Computed properties of HfZrNi3 (Cmc21)

This crystal was modelled from Sc2Ni3 (Cmce) by replacing Sc by Zr, then replacing 50% of the Zr by Hf in an ordered pattern.

How was it computed?
Our DFT code relaxed the cell in r2SCAN, with our DFT code's soft PAW datasets, plane waves to 500 eV, Gaussian smearing of 0.1 eV. A copy was also relaxed with the hybrid HSE06 (our DFT code) and the machine-learned potential PET-OMat-S.

Computing times, on virtual CPUs of a shared AMD EPYC server
Method | k-points | One run
r2SCAN (our DFT code) | 7×7×4 | 1.9 min on 1 CPU
r2SCAN (VASP) | 7×7×4 | not given
r2SCAN+rVV10 (our DFT code) | 7×7×4 | 67 s on 1 CPU
HSE06 (our DFT code) | 7×7×4 | 1.7 min on 8 CPUs
PET-OMat-S | n/a | under 1 s on 1 CPU
One run is the wall time to compute the 10-atom cell from scratch, at fixed geometry with those k-points, plus any analysis of its bands, orbitals and charges, which differs between methods.

The properties listed below are for a state with no moment on Ni. HSE06 tends to make a metal's bands too wide and its moments too large, so a GGA is often nearer to measurement. The density of states is a broadened average over interpolated bands, and can be 20% or more from the value at the Fermi level itself.

What does the calculation predict?
Method | Formation energy (eV/atom) | Volume per atom (Å³) | Bulk modulus (GPa) | Density of states within 0.4 eV of E_F (states/eV per atom)
r2SCAN | −0.387 | 15.00 | n/a | 0.91
HSE06 | −0.324 | 15.03 | n/a | 0.70
PET-OMat-S | −0.417 | 15.20 | 154 | n/a

It has no band gap in r2SCAN. It has none in HSE06 either.

What is known of its stability?
At 0 K, PET-OMat-S finds no imaginary vibration in a supercell of 80 atoms.

Where are the atoms?
data_HfZrNi3
_symmetry_space_group_name_H-M 'Cmc21'
_symmetry_Int_Tables_number 36
_cell_length_a 4.937
_cell_length_b 8.508
_cell_length_c 7.142
_cell_angle_alpha 90
_cell_angle_beta 90
_cell_angle_gamma 90
loop_
_atom_site_label
_atom_site_fract_x
_atom_site_fract_y
_atom_site_fract_z
Zr1 0 0.5885 0.0975
Hf1 0 0.0911 0.4021
Ni1 0 0.749 0.5
Ni2 0.2515 0.3511 0.2502